Tetragonal HfAg5 from first principles

This crystal was built from ZrAg5 (P4/mmm) by replacing Zr by Hf.

Structure relaxed by r2SCAN in our DFT code. Relaxed separately: PBEsol (our DFT code).

Computing times, on virtual CPUs of a shared AMD EPYC server
Method | k-points | One run
r2SCAN (our DFT code) | 14×14×3 | 77 s on 1 CPU
PBEsol (our DFT code) | 14×14×3 | 51 s on 1 CPU
SCAN (VASP) | 14×14×3 | not given
HSE06 (our DFT code) | 11×11×3 | 88 s on 6 CPUs
HISS (our DFT code) | 11×11×3 | 57 s on 6 CPUs
One run is the wall time to compute the 6-atom cell from scratch, at fixed geometry with those k-points, plus any analysis of its bands, orbitals and charges, which differs between methods.

The plasma energy is the unscreened one, from the bands' slopes on the Fermi surface, which was sampled on a fine grid of its own, and not on the k-mesh. It is not the plasmon's energy, which is shifted by transitions between bands. Among metals that have been measured, Drude fits to optical data mostly come within 10% of such values for simple and noble metals. They are up to about 40% lower for transition metals and their compounds, and lower still for strongly correlated ones. The mean over directions is a root mean square. Spin-orbit coupling can matter with Hf: in tests on metals with 5d elements, it lowered the plasma energy by 5% typically and 17% at most. The resistivity is only the part that phonons cause in a perfect, ordered crystal, by the Boltzmann equation with harmonic phonons and no thermal expansion. In tests, half of 74 compounds measured 1.1 to 2 times r2SCAN's value, or 1.2 to 2.1 times PBEsol's, in part from their defects. A quarter measured more, carbides often several times as much, and a few about a third less than was computed. Spin-orbit coupling is left out, and can matter with Hf: in tests with Ta, W, Re, Ir and Pt, leaving it out put the resistivity 4 to 36% low. The mean over directions is the inverse of the mean conductivity, and is near a polycrystal's value.

The crystal is tetragonal (P4/mmm). Its primitive cell in POSCAR format:
HfAg5
1.0
2.9763 0 0
0 2.9763 0
0 0 12.1676
Hf Ag
1 5
Direct
0 0 0
0.5 0.5 0.5
0 0 0.3387
0 0 0.6613
0.5 0.5 0.1752
0.5 0.5 0.8248

Property | Method and value
Formation energy (eV/atom) | r2SCAN gives 0.042, PBEsol gives 0.011
Volume per atom (Å³) | r2SCAN gives 17.96, PBEsol gives 17.33
Resistivity from phonons at 300 K (mean over directions), in μΩ cm | r2SCAN gives 20.0, PBEsol gives 17.5
Drude plasma energy (mean over directions), in eV | r2SCAN gives 5.72, PBEsol gives 5.75

It has no band gap in r2SCAN. It has none in HSE06 or HISS either. VdW-DF2 in the program VASP disagrees on the volume per atom, giving 20.48 Å³.

At 0 K, r2SCAN finds no imaginary vibration in a supercell of 192 atoms. In r2SCAN it is unstable against its elements.